Relaxed structures: In2GaAlSb4

In In2GaAlSb4, every Sb atom was replaced by P or As. Each began in the structure of In2GaAlSb4, and the atoms and the lattice relaxed within its symmetry.

In2GaAlSb4 (Cm), relaxed in PBEsol (VASP):
{"group": "Cm", "cell": {"a": 14.871, "b": 4.482, "c": 7.743, "beta": 100.08}, "sites": [["Al", "2a", 0.2494, 0, 0.7495], ["Ga", "2a", 0.2495, 0.5, 0.2498], ["In", "2a", 0.0009, 0.5, 0.4997], ["In", "2a", 0.0013, 0, 0.0008], ["Sb", "2a", 0.1935, 0.5, 0.5632], ["Sb", "2a", 0.1937, 0, 0.0661], ["Sb", "2a", 0.4304, 0.5, 0.3103], ["Sb", "2a", 0.4313, 0, 0.8106]]}

In2GaAlP4 (Cm), relaxed in PBEsol (VASP):
{"group": "Cm", "cell": {"a": 13.315, "b": 4.007, "c": 6.932, "beta": 100.04}, "sites": [["Al", "2a", 0.2497, 0, 0.7495], ["Ga", "2a", 0.2499, 0.5, 0.25], ["In", "2a", 0.001, 0.5, 0.5003], ["In", "2a", 0.0011, 0, 0.0005], ["P", "2a", 0.195, 0, 0.0653], ["P", "2a", 0.1951, 0.5, 0.5647], ["P", "2a", 0.4291, 0, 0.8098], ["P", "2a", 0.4291, 0.5, 0.3098]]}

In2GaAlAs4 (Cm), relaxed in PBEsol (VASP):
{"group": "Cm", "cell": {"a": 13.812, "b": 4.162, "c": 7.195, "beta": 100.07}, "sites": [["Al", "2a", 0.2495, 0, 0.7494], ["As", "2a", 0.1947, 0, 0.065], ["As", "2a", 0.1948, 0.5, 0.5649], ["As", "2a", 0.4295, 0, 0.8099], ["As", "2a", 0.4297, 0.5, 0.31], ["Ga", "2a", 0.2498, 0.5, 0.2501], ["In", "2a", 0.001, 0.5, 0.5004], ["In", "2a", 0.001, 0, 0.0003]]}

In2GaAlAs4 (Cm), held on the lattice of In2GaAlSb4, relaxed in PBEsol (VASP):
{"group": "Cm", "cell": {"a": 14.871, "b": 4.482, "c": 7.743, "beta": 100.09}, "sites": [["Al", "2a", 0.2515, 0, 0.7503], ["As", "2a", 0.1934, 0, 0.0629], ["As", "2a", 0.194, 0.5, 0.5664], ["As", "2a", 0.4301, 0, 0.81], ["As", "2a", 0.4312, 0.5, 0.3106], ["Ga", "2a", 0.2517, 0.5, 0.2504], ["In", "2a", 0.4988, 0.5, 0.9991], ["In", "2a", 0.4993, 0, 0.5002]]}
